Relaxed structures: Zr3CoNi2Al3

In Zr3CoNi2Al3, a fraction x of the Zr atoms was replaced by Hf. Every composition used one cell of 9 atoms with 3 of these sites, and the atoms and the lattice relaxed.

Zr3CoNi2Al3 (P-62m), relaxed in PBEsol (our DFT code):
{"group": "P-62m", "cell": {"a": 6.781, "c": 3.503}, "sites": [["Al", "3g", 0, 0.7517, 0.5], ["Co", "1a", 0, 0, 0], ["Ni", "2d", "1/3", "2/3", 0.5], ["Zr", "3f", 0, 0.4083, 0]]}

Zr3CoNi2Al3 (P-62m), relaxed in vdW-DF3-opt2 (Quantum ESPRESSO):
{"group": "P-62m", "cell": {"a": 6.795, "c": 3.525}, "sites": [["Al", "3g", 0, 0.7518, 0.5], ["Co", "1a", 0, 0, 0], ["Ni", "2d", "1/3", "2/3", 0.5], ["Zr", "3f", 0, 0.4081, 0]]}

Zr3CoNi2Al3 (P-62m), relaxed in BLYP (VASP):
{"group": "P-62m", "cell": {"a": 6.904, "c": 3.607}, "sites": [["Al", "3g", 0, 0.7521, 0.5], ["Co", "1a", 0, 0, 0], ["Ni", "2d", "1/3", "2/3", 0.5], ["Zr", "3f", 0, 0.4069, 0]]}

Zr3CoNi2Al3 (P-62m), relaxed in HISS (our DFT code):
{"group": "P-62m", "cell": {"a": 6.892, "c": 3.398}, "sites": [["Al", "3g", 0, 0.7528, 0.5], ["Co", "1a", 0, 0, 0], ["Ni", "2d", "1/3", "2/3", 0.5], ["Zr", "3f", 0, 0.4061, 0]]}

Zr3CoNi2Al3 (P-62m), relaxed in HSE06 (our DFT code):
{"group": "P-62m", "cell": {"a": 6.908, "c": 3.407}, "sites": [["Al", "3g", 0, 0.7511, 0.5], ["Co", "1a", 0, 0, 0], ["Ni", "2d", "1/3", "2/3", 0.5], ["Zr", "3f", 0, 0.4047, 0]]}

HfZr2CoNi2Al3 (Amm2), relaxed in PBEsol (our DFT code):
{"group": "Amm2", "cell": {"a": 3.492, "b": 11.695, "c": 6.784}, "sites": [["Al", "2b", 0.5, 0, 0.751], ["Al", "4e", 0.5, 0.1242, 0.1246], ["Co", "2a", 0, 0, 0.0021], ["Hf", "2a", 0, 0, 0.4073], ["Ni", "4e", 0.5, 0.1653, 0.4993], ["Zr", "4d", 0, 0.2044, 0.7959]]}

HfZr2CoNi2Al3 (Amm2), relaxed in vdW-DF3-opt2 (Quantum ESPRESSO):
{"group": "Amm2", "cell": {"a": 3.511, "b": 11.714, "c": 6.798}, "sites": [["Al", "2b", 0.5, 0, 0.7511], ["Al", "4e", 0.5, 0.1242, 0.1246], ["Co", "2a", 0, 0, 0.0027], ["Hf", "2a", 0, 0, 0.407], ["Ni", "4e", 0.5, 0.165, 0.4991], ["Zr", "4d", 0, 0.2043, 0.796]]}

HfZr2CoNi2Al3 (Amm2), relaxed in BLYP (VASP):
{"group": "Amm2", "cell": {"a": 3.594, "b": 11.9, "c": 6.909}, "sites": [["Al", "2b", 0.5, 0, 0.7515], ["Al", "4e", 0.5, 0.1241, 0.1243], ["Co", "2a", 0, 0, 0.0036], ["Hf", "2a", 0, 0, 0.4057], ["Ni", "4e", 0.5, 0.1647, 0.4989], ["Zr", "4d", 0, 0.2039, 0.7964]]}

HfZr2CoNi2Al3 (Amm2), relaxed in HISS (our DFT code):
{"group": "Amm2", "cell": {"a": 3.423, "b": 11.827, "c": 6.865}, "sites": [["Al", "2b", 0.5, 0, 0.7531], ["Al", "4e", 0.5, 0.123, 0.1233], ["Co", "2a", 0, 0, 0.0024], ["Hf", "2a", 0, 0, 0.4063], ["Ni", "4e", 0.5, 0.1656, 0.4997], ["Zr", "4d", 0, 0.2043, 0.7961]]}

HfZr2CoNi2Al3 (Amm2), relaxed in HSE06 (our DFT code):
{"group": "Amm2", "cell": {"a": 3.455, "b": 11.821, "c": 6.862}, "sites": [["Al", "2b", 0.5, 0, 0.7524], ["Al", "4e", 0.5, 0.1235, 0.1237], ["Co", "2a", 0, 0, 0.0023], ["Hf", "2a", 0, 0, 0.4063], ["Ni", "4e", 0.5, 0.1657, 0.4996], ["Zr", "4d", 0, 0.2042, 0.7962]]}

Hf2ZrCoNi2Al3 (Amm2), relaxed in PBEsol (our DFT code):
{"group": "Amm2", "cell": {"a": 3.481, "b": 11.728, "c": 6.74}, "sites": [["Al", "2b", 0.5, 0, 0.7512], ["Al", "4e", 0.5, 0.1247, 0.1243], ["Co", "2a", 0, 0, 0.998], ["Hf", "4d", 0, 0.2038, 0.796], ["Ni", "4e", 0.5, 0.168, 0.5006], ["Zr", "2a", 0, 0, 0.4091]]}

Hf3CoNi2Al3 (P-62m), relaxed in PBEsol (our DFT code):
{"group": "P-62m", "cell": {"a": 6.744, "c": 3.469}, "sites": [["Al", "3g", 0, 0.7506, 0.5], ["Co", "1a", 0, 0, 0], ["Hf", "3f", 0, 0.4081, 0], ["Ni", "2d", "1/3", "2/3", 0.5]]}

Hf3CoNi2Al3 (P-62m), relaxed in vdW-DF3-opt2 (Quantum ESPRESSO):
{"group": "P-62m", "cell": {"a": 6.753, "c": 3.478}, "sites": [["Al", "3g", 0, 0.7504, 0.5], ["Co", "1a", 0, 0, 0], ["Hf", "3f", 0, 0.408, 0], ["Ni", "2d", "1/3", "2/3", 0.5]]}

Hf3CoNi2Al3 (P-62m), relaxed in BLYP (VASP):
{"group": "P-62m", "cell": {"a": 6.869, "c": 3.557}, "sites": [["Al", "3g", 0, 0.7505, 0.5], ["Co", "1a", 0, 0, 0], ["Hf", "3f", 0, 0.4068, 0], ["Ni", "2d", "1/3", "2/3", 0.5]]}

Hf3CoNi2Al3 (P-62m), relaxed in HISS (our DFT code):
{"group": "P-62m", "cell": {"a": 6.831, "c": 3.397}, "sites": [["Al", "3g", 0, 0.7528, 0.5], ["Co", "1a", 0, 0, 0], ["Hf", "3f", 0, 0.4072, 0], ["Ni", "2d", "1/3", "2/3", 0.5]]}

Hf3CoNi2Al3 (P-62m), relaxed in HSE06 (our DFT code):
{"group": "P-62m", "cell": {"a": 6.822, "c": 3.44}, "sites": [["Al", "3g", 0, 0.7523, 0.5], ["Co", "1a", 0, 0, 0], ["Hf", "3f", 0, 0.4076, 0], ["Ni", "2d", "1/3", "2/3", 0.5]]}
